Relaxed structures: NbWAl10

In NbWAl10, one Al atom in 30 (site 2 of 5) was replaced by Si or Ge. All runs used one cell of 36 atoms, in which the atoms and the lattice relaxed.

Si substituting for Al (site 2 of 5) in NbWAl10 (P312), 1 in 30, relaxed in PBE (VASP):
{"group": "R32", "cell": {"a": 8.552, "c": 26.945}, "sites": [["Al", "3a", 0, 0, 0], ["Al", "6c", 0, 0, 0.1664], ["Al", "6c", 0, 0, 0.3333], ["Al", "9d", 0, 0.334, 0], ["Al", "9e", 0, 0.664, 0.5], ["Al", "18f", 0.1069, 0.2234, 0.7506], ["Al", "18f", 0.1092, 0.2238, 0.0836], ["Al", "18f", 0.111, 0.2222, 0.4171], ["Nb", "9d", 0, 0.667, 0], ["Si", "3b", 0, 0, 0.5], ["W", "9e", 0, 0.3248, 0.5]]}

Ge substituting for Al (site 2 of 5) in NbWAl10 (P312), 1 in 30, relaxed in PBE (VASP):
{"group": "R32", "cell": {"a": 8.576, "c": 26.975}, "sites": [["Al", "3b", 0, 0, 0.5], ["Al", "6c", 0, 0, 0.1664], ["Al", "6c", 0, 0, 0.3335], ["Al", "9d", 0, 0.6615, 0], ["Al", "9e", 0, 0.3333, 0.5], ["Al", "18f", 0.1076, 0.2234, 0.2504], ["Al", "18f", 0.1084, 0.5532, 0.5833], ["Al", "18f", 0.1092, 0.552, 0.2504], ["Ge", "3a", 0, 0, 0], ["Nb", "9e", 0, 0.6672, 0.5], ["W", "9d", 0, 0.3288, 0]]}
